Relaxed structures: LiNiVO4

Shear strain was applied to LiNiVO4 between [010] and [100]. The strain is the decrease of the right angle between them, in hundredths of a radian. Indices refer to the conventional cell of the ordered crystal (Cmcm). Only the atoms relaxed in the strained cells.

LiNiVO4 (Cmcm), +1.8% shear strain between [010] and [100], spin-polarized, relaxed in PBE (VASP):
{"group": "P2_1/m", "cell": {"a": 5.078, "b": 6.205, "c": 5.163, "beta": 113.32}, "sites": [["Li", "2e", 0.3371, 0.75, 0.6674], ["Ni", "2a", 0, 0, 0], ["O", "2e", 0.2332, 0.25, 0.2732], ["O", "2e", 0.2696, 0.75, 0.2317], ["O", "4f", 0.2356, 0.0285, 0.7645], ["V", "2e", 0.3512, 0.25, 0.6472]]}

LiNiVO4 (Cmcm), +3.6% shear strain between [010] and [100], spin-polarized, relaxed in PBE (VASP):
{"group": "P2_1/m", "cell": {"a": 5.036, "b": 6.205, "c": 5.205, "beta": 113.33}, "sites": [["Li", "2e", 0.3388, 0.75, 0.67], ["Ni", "2a", 0, 0, 0], ["O", "2e", 0.2338, 0.25, 0.2751], ["O", "2e", 0.2676, 0.75, 0.2306], ["O", "4f", 0.2355, 0.0286, 0.7645], ["V", "2e", 0.3505, 0.25, 0.6465]]}

LiNiVO4 (Cmcm), +5.4% shear strain between [010] and [100], spin-polarized, relaxed in PBE (VASP):
{"group": "P2_1/m", "cell": {"a": 4.994, "b": 6.205, "c": 5.248, "beta": 113.35}, "sites": [["Li", "2e", 0.3409, 0.75, 0.6734], ["Ni", "2a", 0, 0, 0], ["O", "2e", 0.2343, 0.25, 0.277], ["O", "2e", 0.2656, 0.75, 0.2292], ["O", "4f", 0.2355, 0.0287, 0.7645], ["V", "2e", 0.3498, 0.25, 0.6457]]}
